Relaxed structures: Cs2KRbAu2P2

In Cs2KRbAu2P2, a fraction x of the Au atoms was replaced by Ag. Every composition used one cell of 8 atoms with 2 of these sites, and the atoms and the lattice relaxed.

Cs2KRbAu2P2 (Pm), relaxed in AM05 (VASP):
{"group": "Pm", "cell": {"a": 6.358, "b": 6.485, "c": 6.627, "beta": 108.79}, "sites": [["Au", "2c", 0.0002, 0.2503, 0.9968], ["Cs", "1a", 0.4608, 0, 0.8268], ["Cs", "1b", 0.5424, 0.5, 0.1745], ["K", "1a", 0.8161, 0, 0.5024], ["P", "1a", 0.2034, 0, 0.2481], ["P", "1b", 0.7879, 0.5, 0.7505], ["Rb", "1b", 0.1891, 0.5, 0.5042]]}

Cs2KRbAgAuP2 (P1), relaxed in PBEsol (our DFT code):
8
Lattice="6.6537 -0.004 0.1658 -0.0027 6.1411 -0.0122 -2.0205 -0.0094 6.0141" pbc="T T T"
Ag 0.02 3.064 -0.005
K 2.966 4.62 1.201
P 1.26 1.511 1.383
Cs 4.527 1.518 2.868
Cs 0.104 4.61 3.279
P 3.366 4.607 4.836
Rb 1.627 1.521 4.94
Au -1.999 -0.007 6.008

Cs2KRbAgAuP2 (P1), relaxed in AM05 (VASP):
8
Lattice="6.6794 0.0014 0.15 0.0025 6.2389 -0.0145 -2.0446 -0.0133 6.1104" pbc="T T T"
Ag 0.022 3.111 -0.002
K 2.98 4.701 1.174
P 1.237 1.532 1.378
Cs 4.53 1.547 2.913
Cs 0.108 4.681 3.309
P 3.398 4.684 4.927
Rb 1.619 1.542 5.031
Au -2.024 -0.011 6.11

Cs2KRbAg2P2 (Pm), relaxed in PBEsol (our DFT code):
{"group": "Pm", "cell": {"a": 6.384, "b": 6.061, "c": 6.7, "beta": 106.49}, "sites": [["Ag", "2c", 0.9999, 0.2507, 0.0029], ["Cs", "1a", 0.5422, 0, 0.1841], ["Cs", "1b", 0.4545, 0.5, 0.815], ["K", "1a", 0.1882, 0, 0.5065], ["P", "1a", 0.7828, 0, 0.7438], ["P", "1b", 0.2254, 0.5, 0.2581], ["Rb", "1b", 0.8071, 0.5, 0.4867]]}

Cs2KRbAg2P2 (Pm), relaxed in AM05 (VASP):
{"group": "Pm", "cell": {"a": 6.494, "b": 6.14, "c": 6.724, "beta": 106.41}, "sites": [["Ag", "2c", 0.0007, 0.2509, 0.003], ["Cs", "1a", 0.539, 0, 0.1849], ["Cs", "1b", 0.4569, 0.5, 0.8137], ["K", "1a", 0.1817, 0, 0.5048], ["P", "1a", 0.7871, 0, 0.7491], ["P", "1b", 0.2226, 0.5, 0.2538], ["Rb", "1b", 0.8112, 0.5, 0.4876]]}
